Orthorhombic Zn5S2SeTe2 from first principles

This crystal was derived from Zn5S2SeTe2 (Imm2; itself made from Zn5S4Se by substitution) by rearranging the S and Se atoms into a pattern of space group C222.

Method
We optimised the atoms and lattice with plane-wave PBE in VASP, keeping the symmetry. We then ran the hybrid HSE06@PBE (GPAW) on the result. For comparison we relaxed it with the machine-learned potential MACE-MPA-0.

Computing times, on virtual CPUs of a shared server
Method | k-points | One run
PBE (VASP) | 4×4×4 | not given
HSE06@PBE (GPAW) | 2×2×2 | 4.6 min on 6 CPUs
MACE-MPA-0 | n/a | under 1 s on 1 CPU
One run is the wall time to compute the 20-atom cell from scratch, at fixed geometry with those k-points, plus any analysis of its bands, orbitals and charges, which differs between methods.

Spin-orbit coupling is left out of the properties listed below, though the crystal holds Te. The formation energy's elemental references include the S8 molecule.

Properties
Property | Method and value
Band gap (eV) | PBE gives 0.96, HSE06@PBE gives 1.79
Formation energy (eV/atom) | PBE gives −0.608, MACE-MPA-0 gives −0.625
Volume per atom (Å³) | PBE gives 24.37, MACE-MPA-0 gives 24.53
Bulk modulus (GPa) | MACE-MPA-0 gives 52
Harmonic-mean electron mass (m_e) | PBE gives 0.102
Harmonic-mean hole mass (m_e) | PBE gives 0.25

In PBE the gap is direct in this ordered cell; the valence edge is mainly Te p. The force field Stillinger-Weber disagrees on the bulk modulus, giving 82 GPa. Local-orbital LDA in the program CP2K disagrees on the volume per atom, giving 22.56 Å³.

Stability
At 0 K, MACE-MPA-0 finds no imaginary vibration in a supercell of 80 atoms.

Structure
The crystal is orthorhombic, C222 (No. 21), with a = 5.822 Å, b = 28.767 Å, c = 5.822 Å. Its sites are S 4g (0, 0.0891, 0), 2b (0, 1/2, 0), 2d (0, 0, 1/2); Se 4h (0, 0.4094, 1/2); Zn 8l (0.245, 0.0436, 0.245), 8l (0.259, 0.6364, 0.239), 4k (1/4, 1/4, 0.255); Te 4g (0, 0.3062, 0), 4h (0, 0.1927, 1/2).